Relaxed structures: InGaSb2

The outermost plane of Sb on both faces of a (11-20) film of InGaSb2 was replaced by P or As. The film has 16 atoms in its cell. They relaxed, at the in-plane lattice that an earlier step gave it.

A (11-20) film of InGaSb2, about 9 Å thick, relaxed in PBEsol (VASP):
16
Lattice="7.3506 0 0 0 7.7151 0 0 0 19.6806" pbc="T T F"
Sb 4.72 6.565 6.069
Sb 0.809 3.759 6.424
In 3.478 4.288 7.066
Ga 7.062 6.041 7.109
In 3.754 7.606 8.517
Sb 0.907 0.034 8.738
Ga 0.09 2.62 8.721
Sb 4.761 2.52 8.808
Sb 0.907 3.891 10.942
Sb 4.761 6.377 10.873
Ga 0.09 6.477 10.96
In 3.754 3.749 11.164
In 3.478 0.43 12.614
Ga 7.062 2.184 12.571
Sb 0.809 7.616 13.257
Sb 4.72 2.708 13.612

A (11-20) film of InGaSb2, about 9 Å thick, with P for the outermost Sb, relaxed in PBEsol (VASP):
16
Lattice="7.3506 0 0 0 7.7151 0 0 0 20.5421" pbc="T T F"
Sb 0.813 3.836 6.881
P 4.763 6.446 6.923
In 3.485 4.383 7.541
Ga 6.916 6.019 7.646
In 3.791 7.566 9.003
Sb 0.913 0.041 9.13
Sb 4.779 2.502 9.154
Ga 0.12 2.641 9.168
Sb 0.913 3.898 11.413
Sb 4.779 6.359 11.388
Ga 0.12 6.499 11.375
In 3.791 3.708 11.539
Ga 6.916 2.161 12.896
In 3.485 0.525 13.001
P 4.763 2.588 13.619
Sb 0.813 7.693 13.661

A (11-20) film of InGaSb2, about 9 Å thick, with As for the outermost Sb, relaxed in PBEsol (VASP):
16
Lattice="7.3506 0 0 0 7.7151 0 0 0 20.5421" pbc="T T F"
As 4.746 6.49 6.762
Sb 0.814 3.808 6.874
In 3.485 4.352 7.53
Ga 6.965 6.027 7.606
In 3.778 7.575 8.977
Sb 0.911 0.04 9.141
Sb 4.772 2.505 9.188
Ga 0.108 2.635 9.165
Sb 0.911 3.898 11.401
Sb 4.772 6.363 11.354
Ga 0.108 6.493 11.377
In 3.778 3.717 11.565
Ga 6.965 2.169 12.936
In 3.485 0.494 13.012
Sb 0.814 7.666 13.668
As 4.746 2.633 13.78
